Relaxed structures from a DFT study of interstitial Cl in Si2ON2 (Cmc21)

They can include metastable forms and reference structures, such as a clean host or a free molecule. Learned potentials proposed many of the starting structures, and made any amorphous part.

A periodic cell (ClN32O16Si32, charge -1), relaxed in r2SCAN:
81
Lattice="8.8846 -5.5009 0 -8.8846 -5.5009 0 0 -5.5009 -9.712" pbc="T T T"
O -4.423 -12.601 -9.5
O 4.413 -12.602 -9.499
O -0.003 -9.802 -9.502
N -2.518 -14.467 -9.005
N 2.509 -14.469 -9.005
N -6.903 -11.697 -8.959
N -1.921 -11.683 -8.959
N 1.911 -11.687 -8.959
N 6.892 -11.694 -8.96
N -2.522 -8.939 -8.965
N 2.515 -8.943 -8.965
Cl -0.004 -13.848 -7.711
Si -1.528 -11.826 -7.271
Si 1.518 -11.831 -7.27
Si -6.073 -9.065 -7.306
Si -2.924 -9.081 -7.29
Si 2.914 -9.084 -7.289
Si 6.064 -9.062 -7.306
Si -1.592 -6.336 -7.297
Si 1.58 -6.338 -7.296
O -4.5 -9.345 -7.081
O 4.491 -9.339 -7.077
O -0.006 -6.649 -7.089
O -0.004 -11.466 -6.803
N 2.499 -13.053 -6.53
N -2.507 -13.05 -6.531
N -6.91 -10.35 -6.523
N -2.117 -10.34 -6.508
N 2.11 -10.345 -6.509
N 6.902 -10.347 -6.523
N -2.507 -7.575 -6.534
N 2.492 -7.579 -6.533
Si -1.582 -10.166 -4.896
Si 1.574 -10.169 -4.897
Si -6.019 -7.414 -4.871
Si -2.876 -7.425 -4.863
Si 2.865 -7.428 -4.863
Si 6.01 -7.412 -4.872
Si -1.58 -4.676 -4.869
Si 1.572 -4.678 -4.869
O -0.004 -9.795 -4.658
O -4.446 -7.101 -4.594
O 4.436 -7.102 -4.597
O -0.004 -4.374 -4.613
N -1.939 -11.68 -4.121
N 1.928 -11.683 -4.12
N -6.403 -8.928 -4.113
N -2.496 -8.927 -4.106
N 2.488 -8.93 -4.106
N 6.396 -8.926 -4.113
N -1.954 -6.181 -4.106
N 1.945 -6.184 -4.105
Si -7.313 -6.333 -2.454
Si 7.303 -6.331 -2.454
Si -2.886 -9.078 -2.448
Si 2.877 -9.081 -2.448
Si -1.578 -6.331 -2.437
Si 1.569 -6.333 -2.437
Si -2.858 -3.577 -2.443
Si 2.849 -3.579 -2.442
O -0.006 -12.14 -2.212
O -4.462 -9.382 -2.206
O 4.453 -9.384 -2.208
O -0.005 -6.65 -2.198
N 2.007 -10.351 -1.704
N -2.015 -10.348 -1.704
N -6.407 -7.58 -1.68
N -2.488 -7.577 -1.685
N 2.479 -7.58 -1.684
N 6.395 -7.577 -1.681
N -1.951 -4.824 -1.678
N 1.944 -4.827 -1.678
O -0.004 -10.068 -0.01
Si -2.844 -7.43 -0.008
Si 2.835 -7.432 -0.008
Si -7.29 -4.714 -0.048
Si -1.576 -4.67 0
Si 1.568 -4.673 0
Si 7.281 -4.712 -0.048
Si -2.897 -1.933 -0.013
Si 2.887 -1.935 -0.012

A periodic cell (ClN32O16Si32, charge +1), relaxed in r2SCAN:
81
Lattice="8.8846 -5.5009 0 -8.8846 -5.5009 0 0 -5.5009 -9.712" pbc="T T T"
O 0.004 -15.359 -9.702
Si 2.865 -12.975 -9.694
Si 1.588 -10.221 -9.703
Si 2.849 -7.465 -9.705
O -4.469 -12.597 -9.465
O 4.441 -12.633 -9.459
O 0.023 -9.868 -9.454
N -2.534 -14.426 -9.014
N -1.974 -11.658 -8.988
N 6.957 -11.652 -8.977
N -2.451 -8.895 -8.975
N 2.471 -14.485 -8.929
N -6.962 -11.724 -8.943
N 1.944 -11.731 -8.942
N 2.527 -8.986 -8.944
Si 5.938 -8.98 -7.36
Si 1.556 -11.855 -7.277
Si -1.611 -11.765 -7.314
Si 2.879 -9.152 -7.273
Si -5.999 -9.122 -7.267
Si -2.854 -9.031 -7.314
Si -1.498 -6.387 -7.348
Si 1.65 -6.382 -7.26
Cl -0.362 -14.724 -7.065
O -0.039 -12.059 -7.052
O -4.414 -9.335 -7.057
O 4.469 -9.514 -7.011
O 0.048 -6.642 -7.001
N -2.59 -13.001 -6.574
N 7.118 -10.195 -6.574
N 2.408 -13.143 -6.513
N -6.786 -10.426 -6.463
N 1.97 -10.376 -6.506
N -1.949 -10.264 -6.546
N 2.536 -7.646 -6.515
N -2.494 -7.501 -6.55
Si -1.566 -10.149 -4.874
Si -6.05 -7.468 -4.853
Si -2.9 -7.412 -4.873
Si 6.013 -7.399 -4.873
Si 1.572 -10.216 -4.84
Si 2.89 -7.492 -4.833
Si 1.655 -4.759 -4.81
O -4.474 -7.1 -4.671
Si -1.513 -4.668 -4.737
O 0.006 -9.835 -4.62
O 4.451 -7.138 -4.572
O 0.064 -4.472 -4.511
N -1.933 -11.67 -4.141
N 1.912 -11.738 -4.098
N -6.372 -8.976 -4.08
N 2.525 -8.999 -4.091
N -2.513 -8.914 -4.13
N 6.432 -8.907 -4.117
N 1.974 -6.265 -4.067
N -1.985 -6.171 -4.111
Si -2.903 -9.068 -2.461
Si 7.309 -6.311 -2.462
Si 2.899 -9.134 -2.421
Si -7.315 -6.372 -2.423
Si 1.573 -6.399 -2.405
Si -1.574 -6.336 -2.432
Si -2.849 -3.56 -2.433
Si 2.851 -3.624 -2.406
O -0.014 -12.132 -2.18
O -4.457 -9.408 -2.176
O 4.481 -9.417 -2.195
O -0.013 -6.704 -2.201
N 2.031 -10.398 -1.669
N -1.994 -10.316 -1.724
N -6.434 -7.631 -1.652
N -2.536 -7.553 -1.704
N 6.386 -7.548 -1.696
N 1.95 -4.885 -1.66
N -1.902 -4.801 -1.702
N 2.487 -7.642 -1.647
Si 7.303 -4.651 -0.079
Si -2.902 -7.392 -0.04
Si -7.301 -4.72 -0.028
Si -1.547 -4.654 -0.023
Si -2.869 -1.904 -0.028

A periodic cell (ClN32O16Si32, atomic moments summing to 0.9 μB), relaxed in r2SCAN:
81
Lattice="8.8846 -5.5009 0 -8.8846 -5.5009 0 0 -5.5009 -9.712" pbc="T T T"
O -0.005 -15.458 -9.625
O -4.439 -12.592 -9.485
O 4.43 -12.593 -9.486
O -0.004 -9.839 -9.474
N -2.537 -14.464 -8.998
N 2.527 -14.464 -8.998
N -6.926 -11.69 -8.969
N -1.932 -11.689 -8.959
N 1.924 -11.69 -8.959
N 6.916 -11.689 -8.969
N -2.508 -8.933 -8.971
N 2.5 -8.934 -8.971
Cl -0.004 -13.957 -7.688
Si -1.615 -11.789 -7.275
Si 1.606 -11.79 -7.275
Si -6.024 -9.074 -7.306
Si -2.892 -9.056 -7.298
Si 2.882 -9.056 -7.298
Si 6.014 -9.073 -7.306
Si -1.589 -6.323 -7.298
Si 1.578 -6.323 -7.298
O -4.455 -9.373 -7.061
O 4.446 -9.369 -7.058
O -0.006 -6.616 -7.07
O -0.004 -11.822 -6.853
N -2.52 -13.055 -6.541
N 2.512 -13.055 -6.542
N -6.893 -10.338 -6.528
N -2.02 -10.299 -6.524
N 2.012 -10.301 -6.524
N 6.883 -10.338 -6.528
N -2.5 -7.562 -6.537
N 2.488 -7.562 -6.537
Si -1.581 -10.162 -4.871
Si 1.573 -10.162 -4.871
Si -6.012 -7.42 -4.867
Si -2.871 -7.416 -4.864
Si 2.862 -7.417 -4.865
Si 6.003 -7.419 -4.867
Si -1.583 -4.675 -4.872
Si 1.574 -4.675 -4.872
O -0.004 -9.828 -4.652
O -4.442 -7.095 -4.606
O 4.434 -7.095 -4.608
O -0.004 -4.355 -4.648
N -1.946 -11.681 -4.126
N 1.937 -11.681 -4.126
N -6.4 -8.928 -4.114
N -2.5 -8.923 -4.11
N 2.492 -8.924 -4.11
N 6.392 -8.928 -4.114
N -1.946 -6.179 -4.107
N 1.937 -6.179 -4.106
Si -7.314 -6.333 -2.457
Si 7.305 -6.332 -2.457
Si -2.887 -9.075 -2.448
Si 2.877 -9.077 -2.447
Si -1.575 -6.332 -2.437
Si 1.566 -6.332 -2.437
Si -2.864 -3.578 -2.442
Si 2.855 -3.579 -2.442
O -0.005 -12.144 -2.211
O -4.458 -9.396 -2.201
O 4.449 -9.396 -2.201
O -0.005 -6.657 -2.187
N -1.987 -10.336 -1.707
N 1.977 -10.337 -1.707
N -6.399 -7.572 -1.688
N -2.498 -7.573 -1.683
N 2.488 -7.574 -1.684
N 6.389 -7.572 -1.688
N -1.948 -4.823 -1.681
N 1.939 -4.824 -1.681
Si -2.869 -7.43 -0.013
Si 2.859 -7.431 -0.014
Si -7.281 -4.701 -0.046
Si -1.576 -4.67 -0.009
Si 1.567 -4.671 -0.009
Si 7.271 -4.701 -0.047
Si -2.884 -1.927 -0.019
Si 2.874 -1.928 -0.019

A periodic cell (ClN32O16Si32, charge +1), relaxed in r2SCAN:
81
Lattice="8.8846 -5.5009 0 -8.8846 -5.5009 0 0 -5.5009 -9.712" pbc="T T T"
O -0.023 -15.343 -9.48
O 4.457 -12.683 -9.458
O 0.048 -9.851 -9.479
O -4.431 -12.565 -9.414
N -2.513 -14.454 -8.977
N 2.451 -14.441 -8.962
N -7.022 -11.726 -8.996
N -1.84 -11.728 -8.997
N 1.986 -11.691 -8.966
N 6.929 -11.692 -8.967
N 2.533 -8.95 -8.976
N -2.422 -8.941 -8.963
Cl -4.428 -11.022 -8.098
Si -1.511 -11.856 -7.3
Si 1.612 -11.818 -7.297
Si -6.116 -9.058 -7.297
Si -2.74 -9.059 -7.298
Si 2.88 -9.08 -7.292
Si 6.025 -9.079 -7.292
Si 1.537 -6.351 -7.299
Si -1.586 -6.317 -7.296
O -4.429 -9.429 -7.073
O 0.053 -12.18 -7.038
O 4.452 -9.382 -7.043
O -0.027 -6.67 -7.031
N -2.455 -13.078 -6.547
N 2.54 -13.062 -6.534
N -6.959 -10.332 -6.542
N -1.896 -10.333 -6.544
N 1.964 -10.319 -6.537
N 6.939 -10.32 -6.538
N -2.513 -7.563 -6.533
N 2.477 -7.577 -6.546
Si -1.54 -10.189 -4.857
Si 1.595 -10.176 -4.863
Si 2.879 -7.428 -4.875
Si 6.03 -7.429 -4.875
Si -1.571 -4.675 -4.866
Si 1.566 -4.686 -4.857
Si -5.999 -7.431 -4.849
Si -2.858 -7.43 -4.849
O 4.455 -7.081 -4.667
O 0.025 -9.849 -4.609
O -4.429 -7.115 -4.598
O -0.001 -4.346 -4.617
N -1.923 -11.698 -4.116
N 1.958 -11.692 -4.113
N -6.377 -8.948 -4.119
N -2.482 -8.949 -4.121
N 2.53 -8.941 -4.115
N 6.38 -8.942 -4.115
N -1.929 -6.19 -4.113
N 1.947 -6.196 -4.116
Si -2.861 -9.104 -2.451
Si 2.887 -9.094 -2.44
Si -7.305 -6.337 -2.446
Si -1.555 -6.338 -2.445
Si 1.583 -6.349 -2.443
Si 7.327 -6.35 -2.443
Si -2.863 -3.593 -2.44
Si 2.885 -3.603 -2.45
O 0.014 -12.176 -2.188
O -4.43 -9.422 -2.199
O 4.454 -9.43 -2.173
O 0.011 -6.676 -2.187
N -1.939 -10.339 -1.692
N 1.95 -10.331 -1.685
N -6.36 -7.581 -1.696
N -2.5 -7.582 -1.696
N 2.513 -7.585 -1.687
N 6.398 -7.586 -1.687
N -1.924 -4.83 -1.687
N 1.962 -4.838 -1.692
Si -2.789 -7.449 -0.024
Si 2.879 -7.444 -0.018
Si -7.348 -4.687 -0.027
Si -1.512 -4.69 -0.029
Si 1.611 -4.694 -0.02
Si 7.3 -4.694 -0.021
Si -2.851 -1.943 -0.018
Si 2.811 -1.948 -0.024

A periodic cell (ClN32O16Si32, atomic moments summing to 0.8 μB), relaxed in r2SCAN:
81
Lattice="8.8846 -5.5009 0 -8.8846 -5.5009 0 0 -5.5009 -9.712" pbc="T T T"
O 4.448 -12.693 -9.643
O 0.002 -15.347 -9.478
O -4.437 -12.592 -9.463
O 0.009 -9.845 -9.478
N -2.506 -14.446 -8.958
N 2.492 -14.439 -8.96
N -6.94 -11.685 -8.965
N -1.935 -11.686 -8.965
N 1.926 -11.709 -8.984
N 6.971 -11.711 -8.984
N -2.483 -8.939 -8.959
N 2.517 -8.943 -8.956
Cl 4.449 -11.321 -7.418
Si -1.55 -11.81 -7.293
Si 1.583 -11.822 -7.298
Si -6.025 -9.078 -7.289
Si -2.855 -9.08 -7.288
Si 2.832 -9.035 -7.274
Si 6.066 -9.037 -7.275
Si -1.571 -6.323 -7.298
Si 1.56 -6.309 -7.292
O 0.013 -12.123 -7.052
O -4.439 -9.361 -7.051
O -0.003 -6.631 -7.054
O 4.449 -9.083 -6.914
N -2.424 -13.053 -6.518
N 2.437 -13.098 -6.511
N -6.935 -10.317 -6.529
N -1.945 -10.318 -6.528
N 1.921 -10.296 -6.538
N 6.979 -10.297 -6.54
N -2.429 -7.598 -6.513
N 2.437 -7.549 -6.517
Si -1.567 -10.175 -4.856
Si 1.574 -10.171 -4.86
Si -6.016 -7.438 -4.854
Si -2.857 -7.438 -4.856
Si 2.87 -7.414 -4.863
Si 6.026 -7.416 -4.863
Si -1.562 -4.672 -4.861
Si 1.576 -4.673 -4.856
O 0.004 -9.857 -4.598
O -4.436 -7.15 -4.613
O 4.448 -7.084 -4.646
O 0.006 -4.354 -4.593
N -1.94 -11.681 -4.102
N 1.97 -11.678 -4.108
N -6.389 -8.939 -4.095
N -2.485 -8.939 -4.094
N 2.506 -8.932 -4.117
N 6.388 -8.935 -4.119
N -1.956 -6.179 -4.107
N 1.95 -6.178 -4.101
Si -2.866 -9.091 -2.428
Si 2.871 -9.082 -2.446
Si -7.289 -6.331 -2.437
Si -1.585 -6.332 -2.435
Si 1.56 -6.33 -2.439
Si 7.336 -6.331 -2.439
Si -2.861 -3.581 -2.447
Si 2.876 -3.588 -2.428
O 0.024 -12.148 -2.201
O -4.438 -9.421 -2.184
O 4.447 -9.384 -2.204
O -0.013 -6.645 -2.198
N -1.94 -10.329 -1.676
N 1.963 -10.328 -1.68
N -6.375 -7.576 -1.674
N -2.5 -7.578 -1.675
N 2.454 -7.589 -1.696
N 6.442 -7.591 -1.696
N -1.954 -4.827 -1.679
N 1.949 -4.827 -1.676
Si -2.867 -7.425 -0.002
Si 2.85 -7.445 -0.038
Si -7.31 -4.676 -0.012
Si -1.564 -4.677 -0.011
Si 1.58 -4.684 -0.006
Si 7.316 -4.685 -0.007
Si -2.839 -1.945 -0.039
Si 2.877 -1.923 -0.002

A periodic cell (ClN32O16Si32, atomic moments summing to 0.8 μB), relaxed in r2SCAN:
81
Lattice="8.8846 -5.5009 0 -8.8846 -5.5009 0 0 -5.5009 -9.712" pbc="T T T"
Si -2.871 -12.997 -9.693
Si -1.593 -10.202 -9.697
Si 7.341 -10.2 -9.702
Si -2.83 -7.449 -9.684
Cl -4.602 -10.351 -9.642
O 0.03 -15.385 -9.47
O -0.006 -9.986 -9.499
O -4.464 -12.95 -9.415
O 4.462 -12.684 -9.438
N 1.952 -11.763 -8.96
N 1.881 -6.289 -8.979
N -2.412 -14.461 -8.923
N 2.463 -14.475 -8.932
N -2.018 -11.701 -8.945
N 6.948 -11.69 -8.937
N 2.42 -9.017 -8.948
N -2.339 -8.887 -8.88
Si -1.612 -11.855 -7.28
Si 1.545 -11.884 -7.29
Si 2.859 -9.149 -7.298
Si 6.016 -9.116 -7.278
Si 1.573 -6.392 -7.293
Si -1.561 -6.342 -7.263
Si -5.995 -9.116 -7.236
Si -2.829 -9.066 -7.25
O -0.034 -12.192 -7.078
O 4.439 -9.477 -7.082
O -4.416 -9.322 -6.97
O 0.005 -6.671 -6.999
N 2.503 -7.63 -6.551
N -2.527 -13.097 -6.526
N 2.453 -13.12 -6.517
N -6.895 -10.39 -6.534
N -1.97 -10.353 -6.508
N 1.927 -10.382 -6.535
N 6.947 -10.339 -6.509
N -2.473 -7.569 -6.488
Si 1.53 -10.231 -4.871
Si -6.023 -7.461 -4.852
Si 2.856 -7.488 -4.877
Si 6.011 -7.457 -4.853
Si 1.603 -4.731 -4.861
Si -1.611 -10.202 -4.839
Si -2.876 -7.426 -4.83
Si -1.543 -4.694 -4.848
O -0.035 -9.914 -4.612
O 4.428 -7.193 -4.61
O -4.456 -7.107 -4.612
O 0.037 -4.404 -4.626
N -1.997 -11.698 -4.08
N 1.916 -11.737 -4.11
N -6.363 -8.986 -4.107
N 2.409 -8.967 -4.132
N -2.506 -8.942 -4.084
N 6.482 -8.926 -4.097
N -1.954 -6.187 -4.074
N 1.957 -6.239 -4.107
O 4.433 -9.403 -2.484
Si 2.845 -9.133 -2.487
Si -2.869 -3.596 -2.458
Si -2.867 -9.106 -2.413
Si -7.338 -6.385 -2.441
Si 1.575 -6.386 -2.439
Si 7.289 -6.362 -2.419
Si -1.582 -6.346 -2.406
Si 2.879 -3.632 -2.431
O -0.024 -12.216 -2.189
O -4.436 -9.449 -2.17
O -0.004 -6.676 -2.176
N 1.905 -10.359 -1.715
N -1.935 -10.345 -1.66
N -6.401 -7.623 -1.681
N -2.505 -7.593 -1.655
N 2.504 -7.634 -1.678
N 6.366 -7.602 -1.654
N 1.964 -4.884 -1.681
N -1.979 -4.835 -1.656
Si 2.894 -7.46 -0.018
Si -7.308 -4.77 -0.03
Si 1.56 -4.761 -0.015
Si 2.831 -2.032 0

A periodic cell (ClN32O16Si32, charge -1), relaxed in r2SCAN:
81
Lattice="8.8846 -5.5009 0 -8.8846 -5.5009 0 0 -5.5009 -9.712" pbc="T T T"
O 0.004 -9.855 -9.558
O 0.005 -15.45 -9.504
O -4.439 -12.657 -9.489
O 4.443 -12.655 -9.472
N -2.464 -14.465 -8.988
N 2.474 -14.475 -8.987
N -6.929 -11.741 -8.977
N -1.937 -11.721 -9.002
N 1.935 -11.734 -9.003
N 6.932 -11.729 -8.976
N -2.489 -8.969 -8.984
N 2.499 -8.981 -8.987
Si -1.58 -11.866 -7.334
Si 1.58 -11.875 -7.334
Si -6.046 -9.129 -7.319
Si -2.896 -9.123 -7.329
Si 2.9 -9.133 -7.33
Si 6.05 -9.12 -7.321
Si -1.571 -6.384 -7.311
Si 1.574 -6.392 -7.312
O -0.001 -12.159 -7.094
O -4.471 -9.424 -7.092
O 4.477 -9.428 -7.095
O 0 -6.717 -7.072
N -2.471 -13.121 -6.558
N 2.465 -13.132 -6.556
N -6.943 -10.384 -6.555
N -2.04 -10.395 -6.581
N 2.047 -10.407 -6.581
N 6.951 -10.372 -6.556
N -2.499 -7.621 -6.563
N 2.499 -7.632 -6.565
O 0.004 -10.04 -4.987
Si -1.59 -10.24 -4.934
Si 1.598 -10.248 -4.934
Si -6.013 -7.479 -4.891
Si -2.859 -7.476 -4.887
Si 2.86 -7.486 -4.889
Si 6.012 -7.468 -4.891
Si -1.567 -4.719 -4.878
Si 1.573 -4.729 -4.877
O -4.437 -7.138 -4.663
O 4.435 -7.136 -4.662
O 0.004 -4.364 -4.655
N -2.516 -9.006 -4.172
N 2.53 -9.018 -4.175
N -1.954 -11.73 -4.129
N 1.952 -11.74 -4.128
N -6.371 -8.992 -4.135
N 6.38 -8.979 -4.136
N 1.916 -6.25 -4.131
N -1.92 -6.237 -4.129
Cl 0.015 -8.573 -2.735
Si -2.812 -9.105 -2.474
Si 2.814 -9.115 -2.473
Si -7.3 -6.378 -2.455
Si 7.297 -6.369 -2.455
Si -2.916 -3.611 -2.463
Si 2.916 -3.625 -2.461
Si 1.55 -6.369 -2.44
Si -1.56 -6.343 -2.438
O 4.398 -9.376 -2.258
O -0.003 -12.159 -2.222
O -4.394 -9.365 -2.249
O -0.004 -6.09 -2.033
N -2.028 -10.406 -1.671
N 2.038 -10.422 -1.667
N -6.404 -7.633 -1.7
N -2.498 -7.589 -1.704
N 2.512 -7.597 -1.701
N 6.389 -7.618 -1.701
N -2.105 -4.868 -1.676
N 2.109 -4.889 -1.68
Si -1.579 -4.707 -0.059
Si 1.585 -4.719 -0.062
Si -2.863 -7.459 -0.042
Si 2.871 -7.467 -0.039
Si -7.3 -4.737 -0.032
Si 7.309 -4.728 -0.034
Si -2.87 -1.966 -0.031
Si 2.873 -1.977 -0.034

A periodic cell (ClN32O16Si32, charge -1), relaxed in r2SCAN:
81
Lattice="8.8846 -5.5009 0 -8.8846 -5.5009 0 0 -5.5009 -9.712" pbc="T T T"
Si -2.917 -12.926 -9.695
Si 2.909 -12.923 -9.695
Si -7.316 -10.152 -9.673
Si -1.587 -10.192 -9.702
Si 1.578 -10.188 -9.702
Si 7.307 -10.156 -9.674
Si -2.824 -7.431 -9.684
Si 2.817 -7.427 -9.684
O -4.493 -12.637 -9.462
O 4.487 -12.637 -9.465
O -0.005 -9.922 -9.466
O -0.005 -15.32 -9.436
N -2.514 -14.427 -8.927
N 2.503 -14.421 -8.926
N -6.959 -11.668 -8.92
N 6.953 -11.673 -8.92
N -2.079 -11.647 -8.947
N 2.074 -11.642 -8.946
N -2.453 -8.927 -8.921
N 2.442 -8.922 -8.921
O -0.003 -12.068 -7.463
Si -1.59 -11.829 -7.31
Si 1.583 -11.825 -7.31
Si -6.009 -9.067 -7.253
Si -2.854 -9.089 -7.256
Si 2.843 -9.085 -7.256
Si 5.999 -9.07 -7.254
Si -1.576 -6.323 -7.244
Si 1.566 -6.319 -7.244
O -4.433 -9.422 -7.029
O 4.422 -9.419 -7.029
O -0.005 -6.66 -7.004
N -2.54 -13.043 -6.54
N 2.532 -13.038 -6.541
N -6.956 -10.303 -6.496
N -1.925 -10.331 -6.495
N 1.915 -10.326 -6.495
N 6.943 -10.307 -6.495
N -2.5 -7.574 -6.503
N 2.492 -7.568 -6.503
Cl -0.003 -13.257 -5.059
Si -1.587 -10.187 -4.813
Si 1.58 -10.183 -4.812
Si -6.073 -7.435 -4.839
Si -2.91 -7.442 -4.832
Si 2.901 -7.437 -4.833
Si 6.065 -7.437 -4.838
Si -1.578 -4.706 -4.809
Si 1.567 -4.701 -4.81
O -0.004 -9.913 -4.551
O -4.481 -7.197 -4.622
O 4.474 -7.194 -4.627
O -0.005 -4.828 -4.442
N -6.402 -8.95 -4.071
N 6.391 -8.954 -4.073
N -2.481 -8.925 -4.067
N 2.472 -8.92 -4.066
N -2.084 -6.182 -4.052
N 2.077 -6.178 -4.051
N -2.092 -11.618 -4.012
N 2.087 -11.614 -4.013
Si -2.881 -9.079 -2.402
Si 2.871 -9.076 -2.401
Si -7.302 -6.303 -2.396
Si -1.589 -6.342 -2.422
Si 1.579 -6.337 -2.422
Si 7.295 -6.307 -2.395
Si -2.86 -3.581 -2.409
Si 2.851 -3.579 -2.409
O -0.003 -12.065 -2.16
O -4.457 -9.387 -2.153
O 4.447 -9.384 -2.152
O -0.005 -6.688 -2.222
N -1.943 -4.827 -1.66
N 1.931 -4.823 -1.66
N -1.97 -10.311 -1.621
N 1.959 -10.307 -1.621
N -6.436 -7.582 -1.638
N -2.505 -7.576 -1.64
N 2.496 -7.572 -1.64
N 6.431 -7.586 -1.637

A periodic cell (ClN32O16Si32, charge +1), relaxed in r2SCAN:
81
Lattice="8.8846 -5.5009 0 -8.8846 -5.5009 0 0 -5.5009 -9.712" pbc="T T T"
Si -2.877 -12.926 -9.688
Si 2.868 -12.927 -9.688
Si -7.321 -10.172 -9.684
Si -1.573 -10.16 -9.693
Si 1.564 -10.161 -9.693
Si 7.313 -10.172 -9.684
Si -2.878 -7.414 -9.685
Si 2.869 -7.415 -9.686
O -0.004 -15.338 -9.417
O -4.443 -12.587 -9.432
O 4.434 -12.587 -9.431
O -0.004 -9.835 -9.444
N -2.509 -14.435 -8.929
N 2.501 -14.435 -8.929
N -6.946 -11.68 -8.929
N -1.929 -11.684 -8.938
N 1.921 -11.684 -8.938
N 6.936 -11.68 -8.929
N -2.499 -8.927 -8.935
N 2.491 -8.928 -8.935
Si -1.646 -11.815 -7.265
Si 1.637 -11.816 -7.265
Si -5.972 -9.076 -7.271
Si -2.85 -9.069 -7.263
Si 2.841 -9.069 -7.263
Si 5.963 -9.076 -7.271
Si -1.583 -6.321 -7.261
Si 1.573 -6.321 -7.261
O -4.413 -9.418 -7.008
O 4.404 -9.417 -7.007
O -0.005 -6.585 -6.992
O -0.005 -12.196 -6.937
N -2.594 -13.04 -6.527
N 2.585 -13.039 -6.527
N -6.886 -10.324 -6.494
N -1.924 -10.311 -6.506
N 1.915 -10.313 -6.507
N 6.877 -10.324 -6.494
N -2.478 -7.573 -6.497
N 2.468 -7.572 -6.497
Cl -0.004 -13.742 -5.622
Si -1.576 -10.186 -4.822
Si 1.569 -10.185 -4.822
Si -5.971 -7.411 -4.829
Si -2.848 -7.446 -4.826
Si 2.84 -7.446 -4.827
Si 5.963 -7.41 -4.829
Si -1.692 -4.706 -4.828
Si 1.684 -4.706 -4.828
O -0.003 -9.887 -4.568
O -4.407 -7.093 -4.563
O 4.399 -7.092 -4.565
O -0.004 -4.337 -4.601
N -1.981 -11.687 -4.076
N 1.974 -11.688 -4.077
N -6.36 -8.932 -4.074
N -2.489 -8.944 -4.069
N 2.482 -8.944 -4.069
N 6.351 -8.932 -4.074
N -1.923 -6.2 -4.063
N 1.915 -6.201 -4.064
Si -2.863 -9.088 -2.396
Si 2.854 -9.088 -2.395
Si -7.314 -6.335 -2.406
Si -1.576 -6.333 -2.38
Si 1.566 -6.333 -2.38
Si 7.305 -6.335 -2.405
Si -2.894 -3.575 -2.388
Si 2.885 -3.576 -2.388
O -0.004 -12.181 -2.199
O -4.434 -9.414 -2.148
O 4.425 -9.414 -2.147
O -0.005 -6.646 -2.135
N -1.953 -4.815 -1.651
N 1.944 -4.816 -1.651
N -1.932 -10.324 -1.645
N 1.923 -10.324 -1.646
N -6.383 -7.568 -1.646
N -2.501 -7.574 -1.643
N 2.491 -7.574 -1.643
N 6.373 -7.568 -1.646

A periodic cell (ClN32O16Si32, atomic moments summing to 0.8 μB), relaxed in r2SCAN:
81
Lattice="8.8846 -5.5009 0 -8.8846 -5.5009 0 0 -5.5009 -9.712" pbc="T T T"
Si -2.897 -12.925 -9.696
Si 2.888 -12.924 -9.696
Si -7.318 -10.163 -9.685
Si -1.581 -10.177 -9.703
Si 1.572 -10.176 -9.703
Si 7.309 -10.163 -9.685
Si -2.852 -7.422 -9.693
Si 2.843 -7.422 -9.693
O -4.469 -12.612 -9.456
O 4.461 -12.611 -9.457
O -0.004 -9.883 -9.456
O -0.004 -15.33 -9.443
N -2.006 -11.665 -8.952
N 1.998 -11.664 -8.951
N -2.503 -14.427 -8.932
N 2.494 -14.426 -8.933
N -6.953 -11.676 -8.931
N 6.945 -11.677 -8.931
N -2.482 -8.927 -8.937
N 2.473 -8.926 -8.937
Si -1.6 -11.812 -7.296
Si 1.591 -11.812 -7.296
Si -6.017 -9.069 -7.264
Si -2.872 -9.079 -7.27
Si 2.863 -9.078 -7.27
Si 6.008 -9.07 -7.264
Si -1.575 -6.33 -7.259
Si 1.566 -6.329 -7.259
O -0.004 -12.076 -7.204
O -4.445 -9.408 -7.026
O 4.436 -9.409 -7.027
O -0.004 -6.658 -7.007
N -2.524 -13.049 -6.529
N 2.515 -13.048 -6.528
N -6.952 -10.312 -6.504
N -1.953 -10.317 -6.504
N 1.944 -10.317 -6.505
N 6.943 -10.312 -6.505
N -2.505 -7.571 -6.508
N 2.497 -7.57 -6.508
Cl -0.006 -13.396 -4.894
Si -1.587 -10.177 -4.832
Si 1.581 -10.176 -4.832
Si -6.025 -7.434 -4.843
Si -2.892 -7.445 -4.837
Si 2.884 -7.444 -4.837
Si 6.016 -7.435 -4.844
Si -1.623 -4.719 -4.824
Si 1.613 -4.719 -4.823
O -0.003 -9.897 -4.587
O -4.456 -7.132 -4.597
O 4.448 -7.127 -4.597
O -0.005 -4.668 -4.488
N -2.013 -11.658 -4.053
N 2.007 -11.657 -4.053
N -6.363 -8.96 -4.084
N 6.351 -8.961 -4.085
N -2.498 -8.939 -4.075
N 2.492 -8.938 -4.074
N -2.017 -6.203 -4.063
N 2.008 -6.203 -4.062
Si -2.878 -9.079 -2.402
Si 2.869 -9.079 -2.401
Si -7.309 -6.312 -2.394
Si -1.583 -6.341 -2.409
Si 1.574 -6.34 -2.409
Si 7.301 -6.313 -2.394
Si -2.876 -3.583 -2.406
Si 2.867 -3.583 -2.406
O -0.005 -6.672 -2.196
O -0.004 -12.09 -2.142
O -4.448 -9.399 -2.145
O 4.439 -9.398 -2.141
N -6.412 -7.577 -1.653
N 6.404 -7.578 -1.653
N -1.943 -4.822 -1.664
N 1.933 -4.821 -1.663
N -1.963 -10.314 -1.637
N 1.953 -10.313 -1.637
N -2.505 -7.574 -1.646
N 2.495 -7.573 -1.646
